Relaxed structures: Pb2ZrTiO6

One point defect at a time was put into Pb2ZrTiO6: O vacancy (next to 1 Pb, 1 Ti and 1 Zr); Zr vacancy; Pb vacancy (5-fold site). The perfect cell has 40 atoms. Its lattice was held, and the atoms relaxed.

Pb2ZrTiO6 (Cm), relaxed in HSE06:
{"group": "Cm", "cell": {"a": 5.975, "b": 5.796, "c": 7.952, "beta": 90.37}, "sites": [["O", "2a", 0.089, 0.5, 0.9738], ["O", "2a", 0.0906, 0.5, 0.5], ["O", "4b", 0.3247, 0.2633, 0.2303], ["O", "4b", 0.3346, 0.2481, 0.7341], ["Pb", "2a", 0.4846, 0.5, 0.9923], ["Pb", "2a", 0.4855, 0.5, 0.5119], ["Ti", "2a", 0.0181, 0.5, 0.7399], ["Zr", "2a", 0.0428, 0.5, 0.2402]]}

A neutral O vacancy (next to 1 Pb, 1 Ti and 1 Zr) in Pb2ZrTiO6 (Cm), 40-atom cell, relaxed in HSE06:
39
Lattice="8.3236 0.0332 -0.015 -0.2198 -8.3207 0.0394 -4.1028 4.0705 -7.9634" pbc="T T T"
O 2.353 -1.699 -7.753
Pb -0.082 -0.037 -7.807
Pb 3.975 0.038 -7.838
O -1.689 2.435 -7.765
Pb 3.968 3.923 -7.825
Pb 0.084 4.018 -7.85
O -1.783 -1.7 -7.732
Ti -2.16 -2.063 -5.909
Ti 2.125 -2.02 -5.866
O 4.399 -1.714 -5.866
O 2.424 0.449 -5.904
Ti -2.021 2.219 -5.878
O 0.454 2.464 -5.91
O -1.884 -3.834 -5.845
O 2.239 -3.81 -5.805
O 0.335 -1.67 -5.842
O -1.712 0.423 -5.848
Ti 2.246 2.246 -5.792
O 4.516 2.407 -5.838
Pb -0.06 -0.004 -4.176
Pb -0.153 -4.221 -3.981
O -1.783 -1.689 -4.032
O 2.408 -1.654 -3.977
Pb 4.045 0.03 -4.008
O -1.874 -5.82 -3.95
O 2.3 -5.802 -3.907
Pb 3.984 -4.155 -3.778
Zr 6.361 -1.826 -2.054
O 2.484 0.313 -1.955
Zr 6.278 -6.013 -1.872
O 0.088 -5.782 -1.922
O 4.267 -5.771 -1.896
O 2.369 -3.83 -1.902
Zr 2.172 -1.815 -1.885
O 0.169 -1.736 -1.858
O 6.531 0.303 -1.879
Zr 2.071 -6.019 -1.812
O 6.458 -3.81 -1.808
O 4.379 -1.683 -1.814

A neutral O vacancy (next to 1 Pb, 1 Ti and 1 Zr) in Pb2ZrTiO6 (Cm), 40-atom cell, relaxed in PBEsol:
39
Lattice="8.2757 0.0212 -0.0169 -0.2067 -8.2731 0.0412 -4.0831 4.055 -7.9514" pbc="T T T"
Pb -0.113 -4.239 -7.799
Pb -0.042 0.002 -7.83
Pb 3.992 0.047 -7.828
O -1.699 2.42 -7.754
Pb 3.972 3.927 -7.803
O -1.765 -1.682 -7.73
O 2.338 -1.708 -7.742
Ti -2.114 -2.018 -5.899
Ti 2.104 -1.999 -5.861
O 4.372 -1.703 -5.857
O 2.382 0.401 -5.898
Ti -2 2.198 -5.873
O 0.406 2.422 -5.904
O -1.86 -3.814 -5.834
O 2.22 -3.817 -5.799
O 0.296 -1.681 -5.827
O -1.723 0.384 -5.833
Ti 2.215 2.215 -5.787
O 4.461 2.376 -5.834
Pb -0.034 0.021 -4.152
Pb -0.128 -4.164 -3.99
O -1.773 -1.679 -4.005
O 2.394 -1.658 -3.97
Pb 4.056 0.042 -4.019
O -1.865 -5.787 -3.941
O 2.284 -5.783 -3.912
Pb 3.989 -4.116 -3.821
Zr 6.327 -1.824 -2.035
O 2.483 0.304 -1.962
Zr 6.254 -5.979 -1.873
O 0.093 -5.736 -1.927
O 4.246 -5.74 -1.903
O 2.365 -3.817 -1.909
Zr 2.171 -1.804 -1.885
O 6.491 0.286 -1.854
Zr 2.078 -5.978 -1.812
O 6.413 -3.806 -1.768
O 0.164 -1.728 -1.831
O 4.347 -1.693 -1.774

A neutral O vacancy (next to 1 Pb, 1 Ti and 1 Zr) in Pb2ZrTiO6 (Cm), 40-atom cell, relaxed in r2SCAN:
39
Lattice="8.3259 0.0237 -0.0155 -0.2103 -8.3232 0.04 -4.1081 4.077 -7.9867" pbc="T T T"
Pb -0.069 -0.024 -7.853
Pb 4 0.025 -7.866
Pb -0.139 -4.28 -7.838
O -1.777 -1.694 -7.76
O 2.352 -1.711 -7.774
O -1.702 2.435 -7.786
Pb 3.976 3.931 -7.839
O -1.87 -3.833 -5.861
Ti -2.138 -2.042 -5.925
Ti 2.119 -2.014 -5.885
O 0.313 -1.681 -5.853
O 4.403 -1.71 -5.882
O -1.723 0.401 -5.859
O 2.415 0.424 -5.925
Ti -2.015 2.214 -5.897
O 0.429 2.455 -5.93
O 2.241 -3.822 -5.816
Ti 2.237 2.236 -5.815
O 4.506 2.401 -5.85
Pb -0.05 0.005 -4.179
O -1.867 -5.819 -3.961
Pb -0.14 -4.205 -4.011
O -1.783 -1.689 -4.031
O 2.411 -1.656 -3.989
Pb 4.064 0.033 -4.039
O 2.302 -5.812 -3.925
Pb 3.997 -4.154 -3.822
Zr 6.364 -1.834 -2.049
O 2.491 0.308 -1.957
Zr 6.285 -6.02 -1.881
O 0.093 -5.778 -1.924
O 4.272 -5.775 -1.904
O 2.376 -3.837 -1.91
Zr 2.177 -1.819 -1.894
O 0.169 -1.736 -1.856
O 6.533 0.294 -1.877
Zr 2.08 -6.023 -1.823
O 6.459 -3.822 -1.788
O 4.378 -1.694 -1.794

A neutral Zr vacancy in Pb2ZrTiO6 (Cm), 40-atom cell, relaxed in HSE06:
39
Lattice="8.3236 0.0332 -0.015 -0.2198 -8.3207 0.0394 -4.1028 4.0705 -7.9634" pbc="T T T"
Pb 3.955 -4.195 -7.902
O 2.174 2.169 -7.882
O 2.661 -1.714 -7.792
O -1.697 2.744 -7.805
Pb -0.536 -0.481 -7.742
O -2.036 -1.946 -7.381
O 2.221 -3.848 -6.195
O 0.496 -1.402 -6.167
O -1.438 0.577 -6.173
O 4.478 2.39 -6.228
Ti 2.308 2.306 -6.048
Ti 2.289 -2.104 -5.91
Ti -2.101 2.386 -5.923
Ti -2.369 -2.267 -5.558
O -2.061 -4.02 -5.528
O 4.208 -1.886 -5.549
O 2.446 0.567 -5.524
O 0.572 2.484 -5.529
Pb 0.157 0.207 -4.419
O -1.642 -1.551 -4.058
O -2.26 -6.234 -3.977
O 2.75 -5.362 -3.97
O 1.986 -2.031 -4.004
Pb 0.311 -4.248 -3.852
Pb 4.028 0.496 -3.881
Pb 4.034 -4.103 -3.028
O 6.103 -3.903 -2.412
O 4.279 -2.038 -2.417
O -0.022 -5.598 -2.017
Zr 6.383 -1.804 -2.008
Zr 2.135 -1.7 -1.962
O 2.666 0.199 -2.049
Zr 6.391 -6.053 -1.95
O 0.104 -1.881 -1.718
O 6.384 0.242 -1.739
O 4.383 -5.636 -1.404
O 2.505 -3.715 -1.41
Pb 3.678 -7.951 -0.039
Pb 0.171 -4.365 -0.05

A neutral Zr vacancy in Pb2ZrTiO6 (Cm), 40-atom cell, relaxed in PBEsol:
39
Lattice="8.2757 0.0212 -0.0169 -0.2067 -8.2731 0.0412 -4.0831 4.055 -7.9514" pbc="T T T"
Pb 3.975 -4.141 -7.86
O 2.109 2.105 -7.864
O 2.625 -1.668 -7.775
O -1.652 2.706 -7.788
Pb -0.489 -0.435 -7.74
O -2.022 -1.933 -7.421
O 2.221 -3.834 -6.196
O 4.445 2.376 -6.231
O 0.439 -1.463 -6.119
O -1.501 0.521 -6.125
Ti 2.265 2.263 -6.022
Ti 2.285 -2.069 -5.902
Ti -2.066 2.38 -5.916
Ti -2.296 -2.195 -5.568
O -2.017 -3.968 -5.509
O 4.214 -1.856 -5.532
O 2.407 0.494 -5.535
O 0.498 2.446 -5.541
Pb 0.154 0.204 -4.365
O -2.252 -6.213 -3.962
O 2.673 -5.403 -4.007
O 1.959 -2.036 -3.992
O -1.6 -1.51 -4.018
Pb 0.278 -4.177 -3.865
Pb 4.051 0.449 -3.895
Pb 4.002 -4.101 -3.095
O 6.106 -3.893 -2.435
O 4.255 -2 -2.44
O 0.019 -5.543 -2.01
Zr 6.34 -1.812 -1.979
O 2.674 0.226 -2.044
Zr 6.384 -6.017 -1.934
Zr 2.136 -1.673 -1.947
O 0.109 -1.888 -1.674
O 6.33 0.235 -1.697
O 4.362 -5.636 -1.43
O 2.47 -3.701 -1.435
Pb 3.731 -7.869 -0.034
Pb 0.219 -4.278 -0.044

A neutral Zr vacancy in Pb2ZrTiO6 (Cm), 40-atom cell, relaxed in r2SCAN:
39
Lattice="8.3259 0.0237 -0.0155 -0.2103 -8.3232 0.04 -4.1081 4.077 -7.9867" pbc="T T T"
Pb 3.986 -4.176 -7.9
O 2.134 2.13 -7.9
O 2.647 -1.689 -7.811
Pb -0.503 -0.448 -7.774
O -1.673 2.728 -7.824
O -2.027 -1.938 -7.433
O 4.474 2.394 -6.256
O 2.235 -3.854 -6.222
O 0.464 -1.44 -6.161
O -1.478 0.546 -6.166
Ti 2.288 2.286 -6.059
Ti 2.296 -2.091 -5.929
Ti -2.088 2.392 -5.942
Ti -2.333 -2.231 -5.588
O 4.229 -1.878 -5.565
O 0.531 2.47 -5.554
O -2.043 -4.002 -5.543
O 2.431 0.527 -5.548
Pb 0.149 0.2 -4.405
O -1.625 -1.534 -4.051
O -2.26 -6.239 -3.986
O 2.713 -5.41 -4.003
O 1.983 -2.04 -4.013
Pb 0.296 -4.232 -3.874
Pb 4.047 0.47 -3.903
Pb 4.031 -4.118 -3.083
O 6.126 -3.913 -2.43
O 4.281 -2.027 -2.436
O 2.679 0.212 -2.052
O 0.001 -5.588 -2.019
Zr 6.381 -1.817 -1.998
Zr 2.142 -1.695 -1.96
Zr 6.409 -6.058 -1.947
O 0.108 -1.889 -1.695
O 6.378 0.237 -1.717
O 4.384 -5.66 -1.428
O 2.493 -3.726 -1.434
Pb 3.719 -7.93 -0.038
Pb 0.204 -4.336 -0.049

A neutral Pb vacancy (5-fold site) in Pb2ZrTiO6 (Cm), 40-atom cell, relaxed in HSE06:
39
Lattice="8.3236 0.0332 -0.015 -0.2198 -8.3207 0.0394 -4.1028 4.0705 -7.9634" pbc="T T T"
O 2.354 -1.707 -7.805
O 2.337 2.489 -7.771
Pb 3.812 -4.136 -7.715
O -1.775 -1.852 -7.743
Pb -0.041 -0.196 -7.727
O -1.637 2.496 -7.678
Pb -0.147 -4.152 -7.529
O 4.388 2.369 -6.056
O -1.853 0.206 -6.035
Ti -2.201 1.95 -5.97
O 2.378 -3.671 -5.868
Ti 2.201 -1.852 -5.884
O 0.386 -1.634 -5.874
Ti -2.179 -1.794 -5.821
O 4.41 -1.796 -5.773
O 2.306 0.356 -5.779
Ti 2.38 2.089 -5.847
O 0.502 2.655 -5.659
O -1.655 -3.683 -5.626
O -2.099 -6.051 -4.091
Pb -0.555 -4.542 -4.027
O -1.802 -1.494 -3.96
O 2.463 -5.856 -3.947
Pb 3.885 -3.993 -3.886
O 2.38 -1.671 -3.917
Pb 0.092 -0.114 -3.897
Pb 4.084 -0.004 -3.765
O 0.082 -5.782 -2.372
O 6.538 -3.838 -2.393
O 4.386 -1.675 -1.954
O 2.415 0.341 -1.96
Zr 2.096 -5.961 -1.861
O 2.36 -3.835 -1.92
Zr 6.402 -1.819 -1.888
O 0.21 -1.636 -1.926
Zr 6.238 -5.998 -1.793
O 4.266 -5.79 -1.802
Zr 2.207 -1.834 -1.803
O 6.622 0.346 -1.835

A neutral Pb vacancy (5-fold site) in Pb2ZrTiO6 (Cm), 40-atom cell, relaxed in PBEsol:
39
Lattice="8.2757 0.0212 -0.0169 -0.2067 -8.2731 0.0412 -4.0831 4.055 -7.9514" pbc="T T T"
O 2.338 -1.706 -7.776
O 2.302 2.469 -7.759
Pb 3.834 -4.108 -7.697
O -1.764 -1.857 -7.73
Pb -0.03 -0.156 -7.709
O -1.611 2.504 -7.688
Pb -0.111 -4.1 -7.554
O -1.826 0.225 -6.023
O 4.377 2.366 -6.046
O 2.337 -3.707 -5.853
Ti 2.166 -1.869 -5.862
O 0.332 -1.656 -5.859
Ti -2.139 1.992 -5.945
Ti -2.154 -1.787 -5.812
O 4.364 -1.801 -5.766
O 2.283 0.328 -5.773
Ti 2.358 2.084 -5.841
O 0.449 2.573 -5.68
O -1.709 -3.706 -5.644
O -2.076 -6.011 -4.045
Pb -0.495 -4.466 -4.022
O -1.797 -1.494 -3.957
O 2.446 -5.834 -3.944
Pb 3.917 -3.972 -3.882
O 2.352 -1.681 -3.915
Pb 0.096 -0.066 -3.894
Pb 4.077 0.006 -3.807
O 6.492 -3.82 -2.369
O 0.096 -5.762 -2.346
O 4.359 -1.662 -1.958
O 2.41 0.331 -1.964
O 2.366 -3.822 -1.895
Zr 6.371 -1.809 -1.878
O 0.206 -1.613 -1.902
Zr 6.226 -5.957 -1.792
Zr 2.102 -5.927 -1.849
O 4.25 -5.754 -1.812
Zr 2.203 -1.821 -1.801
O 6.592 0.336 -1.846

A neutral Pb vacancy (5-fold site) in Pb2ZrTiO6 (Cm), 40-atom cell, relaxed in r2SCAN:
39
Lattice="8.3259 0.0237 -0.0155 -0.2103 -8.3232 0.04 -4.1081 4.077 -7.9867" pbc="T T T"
O -1.771 -1.858 -7.764
O 2.35 -1.717 -7.819
O 2.327 2.489 -7.792
Pb 3.837 -4.133 -7.728
Pb -0.031 -0.176 -7.739
O -1.629 2.51 -7.712
Pb -0.132 -4.143 -7.565
O -1.842 0.218 -6.051
O 4.396 2.376 -6.073
Ti -2.176 1.979 -5.978
O 2.369 -3.702 -5.882
Ti 2.192 -1.866 -5.894
O 0.36 -1.648 -5.888
Ti 2.379 2.091 -5.865
Ti -2.174 -1.791 -5.838
O 4.401 -1.802 -5.793
O 2.306 0.341 -5.799
O -1.692 -3.708 -5.659
O 0.474 2.616 -5.694
O -2.088 -6.046 -4.083
O 2.461 -5.862 -3.962
Pb -0.521 -4.514 -4.039
O -1.803 -1.502 -3.975
Pb 3.913 -4 -3.898
O 2.376 -1.681 -3.933
Pb 0.091 -0.092 -3.91
Pb 4.091 -0.003 -3.798
O 0.091 -5.792 -2.367
O 6.536 -3.845 -2.388
O 4.387 -1.676 -1.965
O 2.419 0.336 -1.971
Zr 2.106 -5.966 -1.859
O 2.368 -3.842 -1.922
Zr 6.406 -1.825 -1.886
O 0.209 -1.634 -1.928
Zr 6.252 -6.002 -1.798
O 4.273 -5.791 -1.814
Zr 2.209 -1.838 -1.807
O 6.629 0.338 -1.847
